Relaxed structures from a DFT study of Hf on Ga's site in GaAs (F-43m)

They can include metastable forms, forms that only their symmetry keeps from distorting, and reference structures, such as a clean host or a free molecule. Many lattices were held, and may come from another functional.

A supercell with the defect (32 As, 31 Ga and 1 Hf atoms, charge +1), relaxed in r2SCAN:
64
Lattice="0 11.3437 0 -11.3437 0 0 0 0 11.3437" pbc="T T T"
Ga -2.873 2.869 0.021
Ga -5.671 5.668 0.001
Ga 0 5.668 0.001
Ga -8.469 8.465 0.02
Ga -5.671 11.339 0.001
Hf 0.001 11.339 0.001
As -4.262 1.415 1.42
As -7.078 4.261 1.426
As -1.419 4.258 1.42
As -9.924 7.077 1.42
As -4.265 7.074 1.426
As -7.081 9.92 1.42
As -9.861 1.478 1.483
As -1.482 9.857 1.483
Ga -5.67 2.835 2.84
Ga -8.504 5.669 2.841
Ga -2.839 5.666 2.841
Ga -5.673 8.5 2.841
Ga -2.873 0.015 2.875
Ga -0.019 2.87 2.875
Ga -11.324 8.465 2.875
Ga -8.469 11.32 2.875
As -7.078 1.421 4.266
As -1.419 1.415 4.263
As -9.918 4.261 4.267
As -4.255 4.251 4.257
As -7.088 7.084 4.257
As -1.425 7.074 4.266
As -9.924 9.92 4.263
As -4.265 9.915 4.266
Ga -8.504 2.835 5.674
Ga -2.839 2.835 5.671
Ga -5.671 5.667 5.673
Ga 0 5.668 5.673
Ga -8.504 8.5 5.671
Ga -2.839 8.5 5.674
Ga -5.671 11.34 5.673
Ga 0 11.339 5.673
As -9.924 1.414 7.083
As -4.265 1.42 7.079
As -7.088 4.251 7.09
As -1.424 4.261 7.079
As -9.918 7.074 7.079
As -4.255 7.084 7.089
As -7.078 9.915 7.079
As -1.419 9.92 7.083
Ga -8.47 0.015 8.471
Ga -5.673 2.835 8.505
Ga -11.324 2.869 8.471
Ga -8.504 5.666 8.505
Ga -2.839 5.669 8.505
Ga -5.67 8.5 8.505
Ga -0.019 8.465 8.471
Ga -2.873 11.32 8.471
As -7.081 1.415 9.926
As -1.482 1.478 9.863
As -9.924 4.258 9.926
As -4.265 4.261 9.92
As -7.078 7.074 9.92
As -1.419 7.077 9.926
As -9.861 9.857 9.862
As -4.262 9.92 9.926
Ga -8.469 2.87 11.325
Ga -2.873 8.466 11.325

A supercell with the defect (108 As, 107 Ga and 1 Hf atoms, charge +1), relaxed in r2SCAN:
216
Lattice="0 17.0155 0 -17.0155 0 0 0 0 17.0155" pbc="T T T"
Ga -11.331 0 0
Ga -5.684 0 0
Hf 0 0 0
Ga -8.508 2.84 0
Ga -2.878 2.879 0.021
Ga -5.684 5.684 0.005
Ga 0 5.684 0
Ga -14.176 8.508 0
Ga -8.508 8.508 0
Ga -2.839 8.508 0
Ga -11.332 11.332 0.005
Ga 0 11.332 0
Ga -14.137 14.137 0.021
Ga -8.508 14.176 0
As -9.922 1.419 1.419
As -4.268 1.42 1.421
As -12.744 4.272 1.424
As -7.094 4.257 1.419
As -1.421 4.268 1.421
As -15.597 7.094 1.419
As -9.922 7.094 1.421
As -4.257 7.093 1.419
As -12.758 9.922 1.419
As -7.094 9.922 1.421
As -1.419 9.922 1.419
As -15.595 12.748 1.421
As -4.272 12.744 1.424
As -9.922 12.758 1.419
As -12.748 15.595 1.421
As -7.094 15.596 1.419
As -15.533 1.483 1.483
As -1.483 15.532 1.483
Ga -8.508 0 2.839
Ga -11.335 2.837 2.837
Ga -5.682 2.844 2.844
Ga -14.179 5.68 2.837
Ga -8.508 5.675 2.839
Ga -2.844 5.682 2.844
Ga -11.341 8.507 2.839
Ga -5.674 8.508 2.839
Ga 0 8.508 2.839
Ga -14.172 11.334 2.844
Ga -8.507 11.341 2.839
Ga -2.837 11.335 2.837
Ga -11.334 14.172 2.844
Ga -5.68 14.179 2.837
Ga -2.878 0.021 2.878
Ga -0.021 2.879 2.878
Ga -16.994 14.137 2.878
Ga -14.137 16.994 2.878
As -12.744 1.424 4.272
As -7.094 1.419 4.257
As -1.421 1.42 4.268
As -15.592 4.272 4.272
As -9.925 4.256 4.256
As -4.257 4.256 4.257
As -12.76 7.091 4.256
As -7.091 7.09 4.256
As -1.419 7.093 4.257
As -15.596 9.922 4.257
As -9.925 9.925 4.256
As -4.256 9.925 4.256
As -1.424 12.744 4.272
As -12.759 12.759 4.257
As -7.091 12.759 4.256
As -15.595 15.595 4.268
As -9.922 15.596 4.257
As -4.272 15.591 4.272
Ga -5.684 0.005 5.684
Ga 0 0 5.684
Ga -14.179 2.837 5.68
Ga -8.508 2.839 5.674
Ga -2.844 2.844 5.682
Ga -11.342 5.674 5.673
Ga -5.675 5.675 5.675
Ga -0.005 5.684 5.684
Ga -14.176 8.507 5.674
Ga -8.508 8.508 5.674
Ga -2.839 8.508 5.674
Ga -17.011 11.332 5.684
Ga -11.341 11.341 5.675
Ga -5.673 11.342 5.673
Ga -14.172 14.172 5.682
Ga -8.507 14.177 5.674
Ga -2.837 14.179 5.68
Ga -11.332 17.011 5.684
As -15.597 1.419 7.094
As -9.922 1.42 7.094
As -4.257 1.419 7.094
As -12.76 4.256 7.091
As -7.091 4.256 7.091
As -1.419 4.257 7.094
As -15.595 7.094 7.094
As -9.925 7.09 7.09
As -4.256 7.09 7.091
As -12.76 9.925 7.091
As -7.09 9.925 7.09
As -1.421 9.922 7.094
As -15.596 12.758 7.094
As -9.925 12.759 7.091
As -4.256 12.759 7.091
As -12.758 15.596 7.094
As -7.094 15.595 7.094
As -1.419 15.596 7.094
Ga -14.176 0 8.508
Ga -8.508 0 8.508
Ga -2.839 0 8.508
Ga -11.341 2.839 8.507
Ga -5.674 2.839 8.508
Ga 0 2.84 8.508
Ga -14.176 5.675 8.507
Ga -8.508 5.674 8.508
Ga -2.839 5.675 8.508
Ga -11.342 8.508 8.508
Ga -5.674 8.508 8.508
Ga 0 8.508 8.508
Ga -14.176 11.341 8.508
Ga -8.508 11.342 8.508
Ga -2.839 11.341 8.507
Ga -11.341 14.177 8.508
Ga -5.674 14.177 8.507
Ga 0 14.176 8.508
As -12.758 1.419 9.922
As -7.094 1.42 9.922
As -1.419 1.419 9.922
As -15.596 4.257 9.922
As -9.925 4.256 9.925
As -4.256 4.256 9.925
As -12.76 7.09 9.925
As -7.09 7.09 9.925
As -1.421 7.094 9.922
As -15.595 9.922 9.922
As -9.925 9.925 9.925
As -4.256 9.925 9.925
As -12.76 12.759 9.925
As -7.091 12.759 9.925
As -1.419 12.758 9.922
As -15.597 15.596 9.922
As -9.922 15.595 9.922
As -4.257 15.596 9.922
Ga -11.332 0.005 11.332
Ga 0 0 11.331
Ga -14.172 2.844 11.334
Ga -8.507 2.839 11.341
Ga -2.837 2.837 11.335
Ga -17.011 5.684 11.332
Ga -11.341 5.675 11.341
Ga -5.673 5.674 11.342
Ga -14.176 8.508 11.341
Ga -8.508 8.508 11.342
Ga -2.839 8.507 11.341
Ga -11.342 11.342 11.342
Ga -5.675 11.341 11.341
Ga -0.005 11.332 11.332
Ga -14.179 14.179 11.335
Ga -8.508 14.177 11.341
Ga -2.844 14.172 11.334
Ga -5.684 17.011 11.332
As -15.595 1.42 12.748
As -4.272 1.424 12.744
As -1.424 4.272 12.744
As -15.592 12.744 12.744
As -12.744 15.591 12.744
As -1.421 15.595 12.748
As -9.922 1.419 12.758
As -12.759 4.256 12.759
As -7.091 4.256 12.76
As -15.596 7.093 12.758
As -9.925 7.09 12.76
As -4.256 7.091 12.76
As -12.76 9.925 12.76
As -7.091 9.925 12.76
As -1.419 9.922 12.758
As -9.925 12.759 12.76
As -4.257 12.759 12.759
As -7.094 15.596 12.758
Ga -14.137 0.021 14.137
Ga -16.994 2.879 14.137
Ga -0.021 14.137 14.137
Ga -2.878 16.994 14.137
Ga -8.508 0 14.176
Ga -11.334 2.844 14.172
Ga -5.68 2.837 14.179
Ga -14.172 5.682 14.172
Ga -8.507 5.675 14.176
Ga -2.837 5.68 14.179
Ga -11.341 8.508 14.176
Ga -5.674 8.507 14.176
Ga 0 8.508 14.176
Ga -14.179 11.335 14.179
Ga -8.508 11.341 14.176
Ga -2.844 11.334 14.172
Ga -11.335 14.179 14.179
Ga -5.682 14.172 14.172
As -1.483 1.483 15.533
As -15.533 15.532 15.533
As -12.748 1.42 15.595
As -7.094 1.419 15.597
As -15.595 4.268 15.595
As -9.922 4.257 15.596
As -4.272 4.272 15.592
As -12.758 7.093 15.596
As -7.094 7.094 15.595
As -1.419 7.094 15.597
As -15.597 9.922 15.597
As -9.922 9.922 15.595
As -4.257 9.922 15.596
As -12.744 12.744 15.592
As -1.421 12.748 15.595
As -7.094 12.758 15.596
As -9.922 15.596 15.597
As -4.268 15.595 15.595
Ga -14.137 2.879 16.994
Ga -11.332 5.684 17.011
Ga -5.684 11.332 17.011
Ga -2.878 14.137 16.994

A supercell with the defect (32 As, 31 Ga and 1 Hf atoms, charge +1), relaxed in HSE06 with r2SCAN's correction to the forces for the k-mesh:
64
Lattice="0 11.3332 0 -11.3332 0 0 0 0 11.3332" pbc="T T T"
Ga -5.667 -0.001 0
Ga -2.872 2.871 0.021
Ga -5.667 5.666 0
Ga 0 5.666 0.001
Ga -8.462 8.461 0.021
Hf -0.001 11.331 0.002
As -4.258 1.418 1.418
As -7.072 4.262 1.423
As -1.418 4.259 1.418
As -9.915 7.075 1.418
As -4.261 7.072 1.423
As -7.075 9.915 1.418
As -9.849 1.484 1.482
As -1.485 9.848 1.485
Ga -5.666 2.837 2.837
Ga -8.496 5.668 2.837
Ga -2.837 5.665 2.837
Ga -5.668 8.496 2.837
Ga -2.872 0.02 2.872
Ga -0.021 2.871 2.872
Ga -11.313 8.461 2.872
Ga -8.462 11.312 2.871
As -7.072 1.424 4.261
As -1.417 1.418 4.258
As -9.91 4.262 4.261
As -4.251 4.252 4.251
As -7.081 7.082 4.251
As -1.423 7.072 4.261
As -9.915 9.915 4.258
As -4.261 9.911 4.261
Ga -5.667 0 5.667
Ga 0 -0.001 5.667
Ga -8.497 2.837 5.668
Ga -2.837 2.837 5.666
Ga -5.667 5.666 5.667
Ga -0.001 5.666 5.667
Ga -8.496 8.496 5.666
Ga -2.838 8.496 5.668
As -9.915 1.418 7.074
As -4.261 1.424 7.072
As -7.082 4.251 7.082
As -1.423 4.262 7.072
As -9.91 7.072 7.072
As -4.251 7.082 7.081
As -7.072 9.911 7.072
As -1.418 9.915 7.074
Ga -8.462 0.021 8.462
Ga -5.668 2.837 8.497
Ga -11.312 2.871 8.462
Ga -8.496 5.665 8.496
Ga -2.837 5.668 8.496
Ga -5.666 8.496 8.496
Ga -0.021 8.462 8.462
Ga -2.871 11.312 8.462
As -1.482 1.484 9.849
As -9.849 9.851 9.849
As -7.074 1.418 9.915
As -9.915 4.259 9.915
As -4.261 4.262 9.91
As -7.072 7.072 9.909
As -1.417 7.075 9.915
As -4.258 9.915 9.915
Ga -8.462 2.871 11.313
Ga -2.872 8.461 11.313

A supercell with the defect (32 As, 31 Ga and 1 Hf atoms, charge +1), relaxed in PBEsol with r2SCAN's correction to the forces for the k-mesh:
64
Lattice="0 11.3667 0 -11.3667 0 0 0 0 11.3667" pbc="T T T"
Ga -5.683 0 0
Ga -2.878 2.877 0.021
Ga -5.683 5.684 0.001
Ga 0 5.684 0
Ga -8.489 8.489 0.021
As -4.27 1.421 1.421
As -7.092 4.274 1.428
As -1.421 4.272 1.421
As -9.945 7.097 1.422
As -4.272 7.095 1.428
As -7.095 9.946 1.421
As -9.886 1.481 1.483
As -1.475 9.892 1.475
Ga -5.682 2.844 2.845
Ga -8.523 5.685 2.846
Ga -2.846 5.68 2.846
Ga -5.686 8.521 2.846
Ga -2.877 0.018 2.876
Ga -0.021 2.878 2.878
Ga -11.348 8.49 2.877
Ga -8.489 11.346 2.878
As -7.093 1.428 4.273
As -1.421 1.422 4.27
As -9.939 4.274 4.274
As -4.264 4.263 4.265
As -7.103 7.102 4.265
As -1.428 7.095 4.272
As -9.945 9.945 4.27
As -4.272 9.939 4.272
Ga -5.683 -0.001 5.683
Ga 0 0 5.683
Ga -8.523 2.844 5.686
Ga -2.845 2.843 5.682
Ga -5.684 5.682 5.684
Ga -0.001 5.684 5.683
Ga -8.523 8.521 5.682
Ga -2.846 8.521 5.686
As -9.945 1.421 7.096
As -4.273 1.428 7.093
As -7.103 4.264 7.103
As -1.428 4.274 7.093
As -9.939 7.093 7.093
As -4.264 7.102 7.103
As -7.093 9.939 7.092
As -1.421 9.946 7.094
Ga -8.49 0.018 8.49
Ga -5.686 2.844 8.523
Ga -11.348 2.877 8.489
Ga -8.522 5.68 8.522
Ga -2.845 5.685 8.523
Ga -5.682 8.521 8.523
Ga -0.021 8.489 8.489
Ga -2.878 11.345 8.489
As -7.096 1.421 9.945
As -1.482 1.481 9.886
As -9.945 4.27 9.945
As -4.273 4.274 9.939
As -7.093 7.093 9.938
As -1.421 7.097 9.945
As -9.885 9.884 9.885
As -4.27 9.945 9.945
Ga -8.489 2.877 11.349
Ga -2.877 8.49 11.348
Hf -11.362 0.004 11.363
